Relaxed structures: ThPd2Ge2

Films of ThPd2Ge2 with (100) faces were cut to different thicknesses. Each has the bulk's composition, and bare surfaces. The in-plane lattice was held at the bulk's, and all atoms relaxed.

ThPd2Ge2 (I4/mmm), relaxed in r2SCAN (VASP):
{"group": "I4/mmm", "cell": {"a": 4.318, "c": 10.158}, "sites": [["Ge", "4e", 0, 0, 0.3789], ["Pd", "4d", 0, 0.5, 0.25], ["Th", "2a", 0, 0, 0]]}

ThPd2Ge2 (I4/mmm), relaxed in PBEsol (VASP):
{"group": "I4/mmm", "cell": {"a": 4.274, "c": 10.118}, "sites": [["Ge", "4e", 0, 0, 0.3791], ["Pd", "4d", 0, 0.5, 0.25], ["Th", "2a", 0, 0, 0]]}

The (100) surface of ThPd2Ge2 (I4/mmm), 4.3 Å film, relaxed in r2SCAN (VASP):
10
Lattice="10.1581 0 0 0 4.3179 0 0 0 15.1372" pbc="T T F"
Ge 1.444 2.159 6.174
Ge 8.714 2.159 6.174
Pd 2.646 0 6.644
Pd 7.512 0 6.644
Th 5.079 2.159 7.174
Th 0 0 7.963
Pd 2.433 2.159 8.494
Pd 7.725 2.159 8.494
Ge 3.635 0 8.963
Ge 6.523 0 8.963

The (100) surface of ThPd2Ge2 (I4/mmm), 4.3 Å film, relaxed in PBEsol (VASP):
10
Lattice="10.1176 0 0 0 4.2744 0 0 0 15.1372" pbc="T T F"
Ge 1.441 2.137 6.165
Ge 8.676 2.137 6.165
Pd 2.647 0 6.651
Pd 7.47 0 6.651
Th 5.059 2.137 7.187
Th 0 0 7.95
Pd 2.412 2.137 8.486
Pd 7.706 2.137 8.486
Ge 3.618 0 8.972
Ge 6.5 0 8.972

The (100) surface of ThPd2Ge2 (I4/mmm), 6.4 Å film, relaxed in r2SCAN (VASP):
15
Lattice="10.1581 0 0 0 4.3179 0 0 0 17.2744" pbc="T T F"
Ge 1.286 2.159 6.262
Ge 8.872 2.159 6.262
Pd 2.43 0 6.649
Pd 7.728 0 6.649
Th 5.079 2.159 6.735
Th 0 0 8.637
Ge 3.834 0 8.637
Ge 6.324 0 8.637
Pd 2.431 2.159 8.637
Pd 7.727 2.159 8.637
Th 5.079 2.159 10.539
Pd 2.43 0 10.625
Pd 7.728 0 10.625
Ge 1.286 2.159 11.013
Ge 8.872 2.159 11.013

The (100) surface of ThPd2Ge2 (I4/mmm), 6.4 Å film, relaxed in PBEsol (VASP):
15
Lattice="10.1176 0 0 0 4.2744 0 0 0 17.2744" pbc="T T F"
Ge 1.286 2.137 6.271
Ge 8.832 2.137 6.271
Pd 2.423 0 6.664
Pd 7.694 0 6.664
Th 5.059 2.137 6.745
Th 0 0 8.637
Ge 3.825 0 8.637
Ge 6.293 0 8.637
Pd 2.425 2.137 8.637
Pd 7.692 2.137 8.637
Th 5.059 2.137 10.53
Pd 2.423 0 10.61
Pd 7.694 0 10.61
Ge 1.286 2.137 11.003
Ge 8.832 2.137 11.003

The (100) surface of ThPd2Ge2 (I4/mmm), 8.5 Å film, relaxed in r2SCAN (VASP):
20
Lattice="10.1581 0 0 0 4.3179 0 0 0 19.4116" pbc="T T F"
Ge 1.295 2.159 6.237
Ge 8.863 2.159 6.237
Pd 2.484 0 6.633
Pd 7.674 0 6.633
Th 5.079 2.159 6.761
Th 0 0 8.482
Pd 2.512 2.159 8.536
Pd 7.646 2.159 8.536
Ge 3.846 0 8.716
Ge 6.312 0 8.716
Ge 1.233 2.159 10.696
Ge 8.925 2.159 10.696
Pd 2.567 0 10.875
Pd 7.592 0 10.875
Th 5.079 2.159 10.93
Th 0 0 12.65
Pd 2.595 2.159 12.779
Pd 7.564 2.159 12.779
Ge 3.784 0 13.175
Ge 6.374 0 13.175

The (100) surface of ThPd2Ge2 (I4/mmm), 8.5 Å film, relaxed in PBEsol (VASP):
20
Lattice="10.1176 0 0 0 4.2744 0 0 0 19.4116" pbc="T T F"
Ge 1.299 2.137 6.257
Ge 8.818 2.137 6.257
Pd 2.485 0 6.657
Pd 7.633 0 6.657
Th 5.059 2.137 6.788
Th 0 0 8.495
Pd 2.506 2.137 8.538
Pd 7.612 2.137 8.538
Ge 3.831 0 8.741
Ge 6.286 0 8.741
Ge 1.228 2.137 10.671
Ge 8.89 2.137 10.671
Pd 2.553 0 10.874
Pd 7.564 0 10.874
Th 5.059 2.137 10.916
Th 0 0 12.624
Pd 2.574 2.137 12.754
Pd 7.544 2.137 12.754
Ge 3.759 0 13.155
Ge 6.358 0 13.155
